Relaxed structures: TiTaV2O6

One point defect at a time was put into TiTaV2O6: V-on-Ti antisite; Li interstitial. The perfect cell has 40 atoms. Its lattice was held, and the atoms relaxed.

TiTaV2O6 (R3), spin-polarized, relaxed in r2SCAN:
{"group": "R3", "cell": {"a": 5.13, "c": 14.225}, "sites": [["O", "9b", 0.0084, 0.6473, 0.7654], ["O", "9b", 0.0151, 0.3673, 0.2646], ["Ta", "3a", 0, 0, 0.5028], ["Ti", "3a", 0, 0, 0.0028], ["V", "3a", 0, 0, 0.1941], ["V", "3a", 0, 0, 0.6959]]}

A neutral V-on-Ti antisite in TiTaV2O6 (R3), 40-atom cell, spin-polarized, relaxed in r2SCAN:
{"group": "R3", "cell": {"a": 10.261, "c": 14.225}, "sites": [["O", "9b", 0.0035, 0.1793, 0.2354], ["O", "9b", 0.006, 0.8478, 0.4037], ["O", "9b", 0.0065, 0.6845, 0.2347], ["O", "9b", 0.0077, 0.1627, 0.8987], ["O", "9b", 0.0078, 0.3236, 0.7331], ["O", "9b", 0.0079, 0.825, 0.7377], ["O", "9b", 0.172, 0.0154, 0.5673], ["O", "9b", 0.176, 0.6857, 0.7356], ["Ta", "3a", 0, 0, 0.4986], ["Ta", "9b", 0.1678, 0.8322, 0.8307], ["Ti", "9b", 0.0045, 0.502, 0.9989], ["V", "3a", 0, 0, 0.3069], ["V", "3a", 0, 0, 0.8049], ["V", "3a", 0, 0, 0.9947], ["V", "9b", 0.0032, 0.5034, 0.3033], ["V", "9b", 0.0033, 0.5003, 0.8049]]}

A neutral V-on-Ti antisite in TiTaV2O6 (R3), 40-atom cell, spin-polarized, relaxed in PBEsol (doubtful):
{"group": "R3", "cell": {"a": 9.879, "c": 14.54}, "sites": [["O", "9b", 0.0003, 0.6597, 0.9022], ["O", "9b", 0.0003, 0.3383, 0.4005], ["O", "9b", 0.0011, 0.1602, 0.9002], ["O", "9b", 0.0012, 0.8391, 0.4023], ["O", "9b", 0.0071, 0.1723, 0.236], ["O", "9b", 0.0075, 0.8329, 0.7328], ["O", "9b", 0.1646, 0.4922, 0.2353], ["O", "9b", 0.1677, 0.1636, 0.0665], ["Ta", "3a", 0, 0, 0.4945], ["Ta", "9b", 0.168, 0.831, 0.8255], ["Ti", "9b", 0.0005, 0.5005, 0.9937], ["V", "3a", 0, 0, 0.3129], ["V", "3a", 0, 0, 0.8103], ["V", "3a", 0, 0, 0.9887], ["V", "9b", 0.0027, 0.502, 0.8111], ["V", "9b", 0.169, 0.3386, 0.6441]]}

A neutral V-on-Ti antisite in TiTaV2O6 (R3), 40-atom cell, spin-polarized, relaxed in r2SCAN+rVV10:
{"group": "R3", "cell": {"a": 10.215, "c": 14.219}, "sites": [["O", "9b", 0.0039, 0.1788, 0.2357], ["O", "9b", 0.0056, 0.8468, 0.4039], ["O", "9b", 0.0064, 0.684, 0.2346], ["O", "9b", 0.0067, 0.1625, 0.8988], ["O", "9b", 0.0074, 0.324, 0.7329], ["O", "9b", 0.0074, 0.8253, 0.7374], ["O", "9b", 0.1726, 0.0154, 0.5675], ["O", "9b", 0.1759, 0.6852, 0.7355], ["Ta", "3a", 0, 0, 0.4984], ["Ta", "9b", 0.1673, 0.3356, 0.8305], ["Ti", "9b", 0.0045, 0.5025, 0.9985], ["V", "3a", 0, 0, 0.3075], ["V", "3a", 0, 0, 0.805], ["V", "3a", 0, 0, 0.9944], ["V", "9b", 0.0034, 0.5036, 0.3034], ["V", "9b", 0.0036, 0.5003, 0.8051]]}

A neutral Li interstitial in TiTaV2O6 (R3), 40-atom cell, spin-polarized, relaxed in r2SCAN:
{"group": "R3", "cell": {"a": 10.261, "c": 14.225}, "sites": [["Li", "3a", 0, 0, 0.1568], ["O", "9b", 0.0036, 0.182, 0.7331], ["O", "9b", 0.0045, 0.6766, 0.7305], ["O", "9b", 0.0059, 0.3196, 0.2368], ["O", "9b", 0.0071, 0.8431, 0.8955], ["O", "9b", 0.0077, 0.8367, 0.236], ["O", "9b", 0.0093, 0.1648, 0.4086], ["O", "9b", 0.166, 0.0149, 0.0678], ["O", "9b", 0.1743, 0.6855, 0.237], ["Ta", "3a", 0, 0, 0.9809], ["Ta", "9b", 0.0045, 0.5012, 0.9978], ["Ti", "3a", 0, 0, 0.5031], ["Ti", "9b", 0.1647, 0.8303, 0.8277], ["V", "3a", 0, 0, 0.3216], ["V", "3a", 0, 0, 0.8007], ["V", "9b", 0.0042, 0.5025, 0.8057], ["V", "9b", 0.1658, 0.3346, 0.6383]]}

A neutral Li interstitial in TiTaV2O6 (R3), 40-atom cell, spin-polarized, relaxed in PBEsol:
{"group": "R3", "cell": {"a": 9.879, "c": 14.54}, "sites": [["Li", "3a", 0, 0, 0.6562], ["O", "9b", 0.0002, 0.1612, 0.9065], ["O", "9b", 0.0019, 0.8373, 0.7337], ["O", "9b", 0.0034, 0.3288, 0.7356], ["O", "9b", 0.007, 0.1767, 0.233], ["O", "9b", 0.0082, 0.6708, 0.233], ["O", "9b", 0.1642, 0.162, 0.3945], ["O", "9b", 0.166, 0.6725, 0.7358], ["O", "9b", 0.1669, 0.0055, 0.5695], ["Ta", "3a", 0, 0, 0.4825], ["Ta", "9b", 0.0045, 0.5036, 0.4932], ["Ti", "3a", 0, 0, 0.9979], ["Ti", "9b", 0.0015, 0.4999, 0.9909], ["V", "3a", 0, 0, 0.3051], ["V", "3a", 0, 0, 0.8205], ["V", "9b", 0.0009, 0.501, 0.3127], ["V", "9b", 0.168, 0.3382, 0.1436]]}

A neutral Li interstitial in TiTaV2O6 (R3), 40-atom cell, spin-polarized, relaxed in r2SCAN+rVV10:
{"group": "R3", "cell": {"a": 10.215, "c": 14.219}, "sites": [["Li", "3a", 0, 0, 0.1567], ["O", "9b", 0.004, 0.1821, 0.7333], ["O", "9b", 0.0046, 0.6616, 0.3973], ["O", "9b", 0.0051, 0.3197, 0.2367], ["O", "9b", 0.0064, 0.8422, 0.8952], ["O", "9b", 0.0068, 0.8365, 0.2359], ["O", "9b", 0.0088, 0.1645, 0.4087], ["O", "9b", 0.1657, 0.014, 0.0679], ["O", "9b", 0.1739, 0.6845, 0.2371], ["Ta", "3a", 0, 0, 0.9809], ["Ta", "9b", 0.0046, 0.5015, 0.9976], ["Ti", "3a", 0, 0, 0.5029], ["Ti", "9b", 0.1649, 0.8306, 0.8274], ["V", "3a", 0, 0, 0.3215], ["V", "3a", 0, 0, 0.8007], ["V", "9b", 0.004, 0.5025, 0.8062], ["V", "9b", 0.1658, 0.3351, 0.6385]]}
